Relaxed structures: CuCr2O4

In CuCr2O4, one Cu atom in 4 was replaced by Ni, Ga or Ag. All runs used one cell of 28 atoms, in which the atoms and the lattice relaxed.

CuCr2O4 (I41/amd), spin-polarized, relaxed in r2SCAN (doubtful: the cell's symmetry or starting geometry may have kept it from a lower structure):
{"group": "I4_1/amd", "origin": 2, "cell": {"a": 5.869, "c": 8.291}, "sites": [["Cr", "8d", 0, 0, 0.5], ["Cu", "4a", 0, 0.25, 0.875], ["O", "16h", 0, 0.0264, 0.2629]]}

CuCr2O4 (started in I41/amd), spin-polarized, relaxed in PBEsol:
{"group": "Fd-3m", "origin": 2, "cell": {"a": 8.243}, "sites": [["Cr", "16c", 0, 0, 0], ["Cu", "8b", 0.125, 0.125, 0.625], ["O", "32e", 0.0134, 0.0134, 0.2366]]}

Ni substituting for Cu in CuCr2O4 (I41/amd), 1 in 4, spin-polarized, relaxed in r2SCAN (doubtful: the cells may differ in a second way, such as a distortion that only some of them made, so their differences needn't come from the stated change):
{"group": "P-4m2", "cell": {"a": 5.986, "c": 7.952}, "sites": [["Cr", "4j", 0, 0.2506, 0.376], ["Cr", "4k", 0.252, 0.5, 0.1256], ["Cu", "1c", 0.5, 0.5, 0.5], ["Cu", "2g", 0, 0.5, 0.7473], ["Ni", "1a", 0, 0, 0], ["O", "4j", 0, 0.2154, 0.6228], ["O", "4j", 0, 0.2793, 0.1271], ["O", "4k", 0.2157, 0.5, 0.3719], ["O", "4k", 0.2841, 0.5, 0.8778]]}

Ni substituting for Cu in CuCr2O4 (I41/amd), 1 in 4, spin-polarized, relaxed in PBEsol:
{"group": "P-4m2", "cell": {"a": 5.834, "c": 8.224}, "sites": [["Cr", "4j", 0, 0.2503, 0.3751], ["Cr", "4k", 0.2504, 0.5, 0.125], ["Cu", "1c", 0.5, 0.5, 0.5], ["Cu", "2g", 0, 0.5, 0.7497], ["Ni", "1a", 0, 0, 0], ["O", "4j", 0, 0.2228, 0.6117], ["O", "4j", 0, 0.2746, 0.1354], ["O", "4k", 0.223, 0.5, 0.3614], ["O", "4k", 0.2776, 0.5, 0.8878]]}

Ga substituting for Cu in CuCr2O4 (I41/amd), 1 in 4, spin-polarized, relaxed in r2SCAN:
{"group": "P-4m2", "cell": {"a": 5.845, "c": 8.408}, "sites": [["Cr", "4j", 0, 0.2501, 0.3761], ["Cr", "4k", 0.2544, 0.5, 0.1236], ["Cu", "1c", 0.5, 0.5, 0.5], ["Cu", "2g", 0, 0.5, 0.7423], ["Ga", "1a", 0, 0, 0], ["O", "4j", 0, 0.2267, 0.6077], ["O", "4j", 0, 0.2606, 0.1307], ["O", "4k", 0.2246, 0.5, 0.3562], ["O", "4k", 0.2741, 0.5, 0.8896]]}

Ga substituting for Cu in CuCr2O4 (I41/amd), 1 in 4, spin-polarized, relaxed in PBEsol:
{"group": "P-4m2", "cell": {"a": 5.838, "c": 8.282}, "sites": [["Cr", "4j", 0, 0.2498, 0.3774], ["Cr", "4k", 0.255, 0.5, 0.1245], ["Cu", "1c", 0.5, 0.5, 0.5], ["Cu", "2g", 0, 0.5, 0.7465], ["Ga", "1a", 0, 0, 0], ["O", "4j", 0, 0.2237, 0.6106], ["O", "4j", 0, 0.264, 0.1308], ["O", "4k", 0.222, 0.5, 0.3583], ["O", "4k", 0.2765, 0.5, 0.8878]]}

Ag substituting for Cu in CuCr2O4 (I41/amd), 1 in 4, spin-polarized, relaxed in r2SCAN:
{"group": "P-4m2", "cell": {"a": 5.929, "c": 8.335}, "sites": [["Ag", "1a", 0, 0, 0], ["Cr", "4j", 0, 0.2531, 0.3795], ["Cr", "4k", 0.2527, 0.5, 0.1288], ["Cu", "1c", 0.5, 0.5, 0.5], ["Cu", "2g", 0, 0.5, 0.7486], ["O", "4j", 0, 0.2213, 0.6139], ["O", "4j", 0, 0.2932, 0.1511], ["O", "4k", 0.2226, 0.5, 0.3705], ["O", "4k", 0.276, 0.5, 0.8899]]}

Ag substituting for Cu in CuCr2O4 (I41/amd), 1 in 4, spin-polarized, relaxed in PBEsol:
{"group": "P-4m2", "cell": {"a": 5.873, "c": 8.328}, "sites": [["Ag", "1a", 0, 0, 0], ["Cr", "4j", 0, 0.2524, 0.38], ["Cr", "4k", 0.2536, 0.5, 0.129], ["Cu", "1c", 0.5, 0.5, 0.5], ["Cu", "2g", 0, 0.5, 0.7506], ["O", "4j", 0, 0.2211, 0.6136], ["O", "4j", 0, 0.293, 0.1521], ["O", "4k", 0.2239, 0.5, 0.3666], ["O", "4k", 0.2754, 0.5, 0.8911]]}

Ag substituting for Cu in CuCr2O4 (I41/amd), 1 in 4, spin-polarized, relaxed in r2SCAN+rVV10:
{"group": "P-4m2", "cell": {"a": 5.916, "c": 8.294}, "sites": [["Ag", "1a", 0, 0, 0], ["Cr", "4j", 0, 0.2528, 0.3796], ["Cr", "4k", 0.2526, 0.5, 0.1289], ["Cu", "1c", 0.5, 0.5, 0.5], ["Cu", "2g", 0, 0.5, 0.7495], ["O", "4j", 0, 0.2211, 0.6149], ["O", "4j", 0, 0.2931, 0.1505], ["O", "4k", 0.2226, 0.5, 0.3708], ["O", "4k", 0.276, 0.5, 0.8893]]}
